Relaxed structures: HfTiRuCo

In HfTiRuCo, every Co atom was replaced by Fe or Ni. Each began in the structure of HfTiRuCo, and the atoms and the lattice relaxed within its symmetry.

HfTiRuCo (P4mm), relaxed in PBEsol (VASP):
{"group": "P4mm", "cell": {"a": 3.1, "c": 6.06}, "sites": [["Co", "1b", 0.5, 0.5, 0.2545], ["Hf", "1a", 0, 0, 0.001], ["Ru", "1b", 0.5, 0.5, 0.7295], ["Ti", "1a", 0, 0, 0.4866]]}

HfTiRuCo (P4mm), relaxed in TM (VASP):
{"group": "P4mm", "cell": {"a": 3.115, "c": 6.086}, "sites": [["Co", "1b", 0.5, 0.5, 0.2537], ["Hf", "1a", 0, 0, 0.0011], ["Ru", "1b", 0.5, 0.5, 0.7305], ["Ti", "1a", 0, 0, 0.4863]]}

HfTiRuFe (P4mm), relaxed in PBEsol (VASP):
{"group": "P4mm", "cell": {"a": 3.073, "c": 6.131}, "sites": [["Fe", "1b", 0.5, 0.5, 0.2544], ["Hf", "1a", 0, 0, 0.0006], ["Ru", "1b", 0.5, 0.5, 0.7299], ["Ti", "1a", 0, 0, 0.4867]]}

HfTiRuFe (P4mm), relaxed in TM (VASP):
{"group": "P4mm", "cell": {"a": 3.09, "c": 6.165}, "sites": [["Fe", "1b", 0.5, 0.5, 0.2537], ["Hf", "1a", 0, 0, 0.0003], ["Ru", "1b", 0.5, 0.5, 0.7306], ["Ti", "1a", 0, 0, 0.487]]}

HfTiRuNi (P4mm), relaxed in TM (VASP):
{"group": "P4mm", "cell": {"a": 3.119, "c": 6.152}, "sites": [["Hf", "1a", 0, 0, 0.9983], ["Ni", "1b", 0.5, 0.5, 0.2568], ["Ru", "1b", 0.5, 0.5, 0.7287], ["Ti", "1a", 0, 0, 0.4878]]}
